Relaxed structures: Mg4Sc4ZnCu

In Mg4Sc4ZnCu, every Cu atom was replaced by Ni or Ag. Each began in the structure of Mg4Sc4ZnCu, and the atoms and the lattice relaxed within its symmetry.

Mg4Sc4ZnCu (Cmmm), relaxed in PBEsol (our DFT code):
{"group": "Cmmm", "cell": {"a": 4.564, "b": 19.784, "c": 4.563}, "sites": [["Cu", "2c", 0, 0.5, 0.5], ["Mg", "4i", 0, 0.1959, 0], ["Mg", "4j", 0, 0.3041, 0.5], ["Sc", "4i", 0, 0.4181, 0], ["Sc", "4j", 0, 0.0821, 0.5], ["Zn", "2a", 0, 0, 0]]}

Mg4Sc4ZnCu (Cmmm), relaxed in BEEF-vdW (VASP):
{"group": "Cmmm", "cell": {"a": 4.694, "b": 19.343, "c": 4.691}, "sites": [["Cu", "2c", 0, 0.5, 0.5], ["Mg", "4i", 0, 0.1976, 0], ["Mg", "4j", 0, 0.3025, 0.5], ["Sc", "4i", 0, 0.4161, 0], ["Sc", "4j", 0, 0.0842, 0.5], ["Zn", "2a", 0, 0, 0]]}

Mg4Sc4ZnCu (Cmmm), relaxed in LDA (SIESTA) (doubtful: it relaxed to a cell whose proportions differ from the given one's by over 8%):
{"group": "Cmmm", "cell": {"a": 4.473, "b": 19.59, "c": 4.472}, "sites": [["Cu", "2c", 0, 0.5, 0.5], ["Mg", "4i", 0, 0.1961, 0], ["Mg", "4j", 0, 0.304, 0.5], ["Sc", "4i", 0, 0.4179, 0], ["Sc", "4j", 0, 0.0822, 0.5], ["Zn", "2a", 0, 0, 0]]}

Mg4Sc4ZnNi (Cmmm), relaxed in PBEsol (our DFT code):
{"group": "Cmmm", "cell": {"a": 4.551, "b": 19.626, "c": 4.547}, "sites": [["Mg", "4i", 0, 0.1955, 0], ["Mg", "4j", 0, 0.3043, 0.5], ["Ni", "2c", 0, 0.5, 0.5], ["Sc", "4i", 0, 0.4203, 0], ["Sc", "4j", 0, 0.0798, 0.5], ["Zn", "2a", 0, 0, 0]]}

Mg4Sc4ZnNi (Cmmm), relaxed in BEEF-vdW (VASP):
{"group": "Cmmm", "cell": {"a": 4.652, "b": 19.371, "c": 4.648}, "sites": [["Mg", "4i", 0, 0.197, 0], ["Mg", "4j", 0, 0.3029, 0.5], ["Ni", "2c", 0, 0.5, 0.5], ["Sc", "4i", 0, 0.4183, 0], ["Sc", "4j", 0, 0.0818, 0.5], ["Zn", "2a", 0, 0, 0]]}

Mg4Sc4ZnNi (Cmmm), relaxed in HSE06 (our DFT code):
{"group": "Cmmm", "cell": {"a": 4.653, "b": 19.291, "c": 4.649}, "sites": [["Mg", "4i", 0, 0.1976, 0], ["Mg", "4j", 0, 0.3026, 0.5], ["Ni", "2c", 0, 0.5, 0.5], ["Sc", "4i", 0, 0.4192, 0], ["Sc", "4j", 0, 0.0809, 0.5], ["Zn", "2a", 0, 0, 0]]}

Mg4Sc4ZnNi (Cmmm), relaxed in LDA (SIESTA):
{"group": "Cmmm", "cell": {"a": 4.431, "b": 19.735, "c": 4.425}, "sites": [["Mg", "4i", 0, 0.1952, 0], ["Mg", "4j", 0, 0.3044, 0.5], ["Ni", "2c", 0, 0.5, 0.5], ["Sc", "4i", 0, 0.4204, 0], ["Sc", "4j", 0, 0.0798, 0.5], ["Zn", "2a", 0, 0, 0]]}

Mg4Sc4ZnAg (Cmmm), relaxed in PBEsol (our DFT code) (doubtful: it relaxed to a cell whose proportions differ from the given one's by over 8%):
{"group": "Cmmm", "cell": {"a": 4.643, "b": 19.687, "c": 4.642}, "sites": [["Ag", "2c", 0, 0.5, 0.5], ["Mg", "4i", 0, 0.1975, 0], ["Mg", "4j", 0, 0.3022, 0.5], ["Sc", "4i", 0, 0.4137, 0], ["Sc", "4j", 0, 0.0866, 0.5], ["Zn", "2a", 0, 0, 0]]}

Mg4Sc4ZnAg (Cmmm), relaxed in BEEF-vdW (VASP):
{"group": "Cmmm", "cell": {"a": 4.812, "b": 18.985, "c": 4.812}, "sites": [["Ag", "2c", 0, 0.5, 0.5], ["Mg", "4i", 0, 0.1998, 0], ["Mg", "4j", 0, 0.3, 0.5], ["Sc", "4i", 0, 0.4112, 0], ["Sc", "4j", 0, 0.0891, 0.5], ["Zn", "2a", 0, 0, 0]]}

Mg4Sc4ZnAg (Cmmm), relaxed in HSE06 (our DFT code):
{"group": "Cmmm", "cell": {"a": 4.853, "b": 18.565, "c": 4.853}, "sites": [["Ag", "2c", 0, 0.5, 0.5], ["Mg", "4i", 0, 0.2008, 0], ["Mg", "4j", 0, 0.2992, 0.5], ["Sc", "4i", 0, 0.4121, 0], ["Sc", "4j", 0, 0.088, 0.5], ["Zn", "2a", 0, 0, 0]]}
